Crystal record: HfTiB2 (P4/mmm)

This crystal was modelled from HfTiC2 (P4/mmm; itself made from HfC by substitution) by replacing C by B.

Method
The DFT code relaxed the cell in PBEsol, with the DFT code's soft PAW datasets, plane waves to 420 eV, Gaussian smearing of 0.1 eV. A copy was also relaxed with the machine-learned potential PET-OMat-S.

Computing times, on virtual CPUs of a shared Intel Xeon (Granite Rapids) server
Method | k-points | One run
PBEsol | 13×13×9 | 26 s on 1 CPU
r2SCAN | 13×13×9 | 50 s on 1 CPU
PET-OMat-S | n/a | under 1 s on 1 CPU
One run is the wall time to compute the 4-atom cell from scratch, at fixed geometry with those k-points, plus any analysis of its bands, orbitals and charges, which differs between methods.

The plasma energy is the unscreened one, from the bands' slopes on the Fermi surface, which was sampled on a fine grid of its own, and not on the k-mesh. It is not the plasmon's energy, which is shifted by transitions between bands. Among metals that have been measured, Drude fits to optical data mostly come within 10% of such values for simple and noble metals. They are up to about 40% lower for transition metals and their compounds, and lower still for strongly correlated ones. The mean over directions is a root mean square. Spin-orbit coupling can matter with Hf: in tests on metals with 5d elements, it lowered the plasma energy by 5% typically and 17% at most. The resistivity is only the part that phonons cause in a perfect, ordered crystal, by the Boltzmann equation with harmonic phonons and no thermal expansion. In tests, half of 39 compounds measured 1.2 to 2 times PBEsol's, in part from their defects. A third measured more, carbides often several times as much, and a few somewhat less. Spin-orbit coupling is left out, and can matter with Hf: in tests with Ta, W, Re, Ir and Pt, leaving it out put the resistivity 4 to 36% low. The mean over directions is the inverse of the mean conductivity, and is near a polycrystal's value.

Properties
Property | PBEsol | PET-OMat-S
Formation energy (eV/atom) | −0.345 | −0.339
Volume per atom (Å³) | 12.59 | 12.98
Resistivity from phonons at 300 K (mean over directions), in μΩ cm | 10.4 | n/a
Drude plasma energy (mean over directions), in eV | 6.92 | n/a

It has no band gap in PBEsol.

Stability
At 0 K, PBEsol finds no imaginary vibration in a supercell of 108 atoms.

Structure
data_HfTiB2
_symmetry_space_group_name_H-M 'P4/mmm'
_symmetry_Int_Tables_number 123
_cell_length_a 3.293
_cell_length_b 3.293
_cell_length_c 4.645
_cell_angle_alpha 90
_cell_angle_beta 90
_cell_angle_gamma 90
loop_
_atom_site_label
_atom_site_fract_x
_atom_site_fract_y
_atom_site_fract_z
B1 0 0 0.5
B2 0.5 0.5 0
Ti1 0 0 0
Hf1 0.5 0.5 0.5